Relaxed structures: MgAl2O4

In MgAl2O4, every Al atom was replaced by Sc, Ga or In. Each began in the structure of MgAl2O4, and the atoms and the lattice relaxed within its symmetry.

MgSc2O4 (Cmcm), unstable to distortion according to a learned potential, relaxed in PBEsol:
{"group": "Cmcm", "cell": {"a": 2.996, "b": 9.953, "c": 10.132}, "sites": [["Mg", "4c", 0, 0.1122, 0.75], ["O", "4a", 0, 0, 0], ["O", "4c", 0, 0.4719, 0.75], ["O", "8f", 0, 0.2696, 0.1166], ["Sc", "8f", 0, 0.3681, 0.5762]]}

MgIn2O4 (Cmcm), unstable to distortion according to a learned potential, relaxed in r2SCAN:
{"group": "Cmcm", "cell": {"a": 3.072, "b": 10.322, "c": 10.289}, "sites": [["In", "8f", 0, 0.3675, 0.5763], ["Mg", "4c", 0, 0.1107, 0.75], ["O", "4a", 0, 0, 0], ["O", "4c", 0, 0.4768, 0.75], ["O", "8f", 0, 0.277, 0.1186]]}

MgGa2O4 (Cmcm), held on the lattice of MgAl2O4, relaxed in r2SCAN:
{"group": "Cmcm", "cell": {"a": 2.775, "b": 9.17, "c": 9.372}, "sites": [["Ga", "8f", 0, 0.3664, 0.5746], ["Mg", "4c", 0, 0.1136, 0.75], ["O", "4a", 0, 0, 0], ["O", "4c", 0, 0.4598, 0.75], ["O", "8f", 0, 0.2759, 0.1152]]}
